Computed properties of Ga6InP6Sb (R3m)

This crystal was modelled from Ga6AlAs6Sb (R3m; itself made from GaAs by substitution) by replacing As by P, then replacing Al by In.

How was it computed?
Structure relaxed by r2SCAN in the program VASP. Also run on that structure: the hybrid HSE06 (VASP). Relaxed separately: PBEsol (VASP).

Computing times, on virtual CPUs of a shared AMD EPYC server
Method | k-points | One run
r2SCAN (VASP) | 9×9×9 | 3.7 min on 16 CPUs
PBEsol (VASP) | 9×9×9 | 2.6 min on 16 CPUs
HSE06 (VASP) | 4×4×4 | 86 min on 16 CPUs
One run is the wall time to compute the 14-atom cell from scratch, at fixed geometry with those k-points, plus any analysis of its bands, orbitals and charges, which differs between methods. Semilocal runs correct the energies, forces and stresses of HSE06 (VASP) for a coarse k-mesh, and a single run's time leaves them out.

Spin-orbit coupling is left out of the properties listed below, though the crystal holds Sb. The formation energy's elemental references include orthorhombic P. The HSE06 k-mesh is coarse, which can put its gap about 0.1 eV off.

Where are the atoms?
The crystal is trigonal (R3m). Its primitive cell in extended XYZ format, in Å:
14
Lattice="0.3453 -3.4179 -1.9834 -0.3453 3.4179 -1.9834 22.5392 3.4277 1.9834" pbc="T T T"
In 12.815 2.445 -1.983
Ga 22.295 3.403 -1.983
Ga 19.334 1.953 0
Ga 16.008 3.919 0
Ga 9.648 0.975 0
Ga 6.668 -0.477 -1.983
Ga 3.342 1.489 -1.983
P 19.963 3.167 -1.983
P 16.98 1.715 0
P 13.668 3.682 0
P 10.276 2.189 -1.983
P 7.295 0.737 0
P 4.314 -0.715 -1.983
Sb 0.716 1.223 -1.983

In has 4 P at 2.49 to 2.55 Å.

What is known of its stability?
At 0 K, the machine-learned potential PET-OMat-S finds no imaginary vibration in a supercell of 56 atoms.

What does the calculation predict?
Method | Band gap (eV) | Formation energy (eV/atom) | Volume per atom (Å³)
r2SCAN | 0.16 | −0.403 | 22.16
HSE06 | 0.57 | n/a | n/a
PBEsol | 0.00 | −0.287 | 21.96

The r2SCAN gap is so narrow that the bands may be crossed or inverted.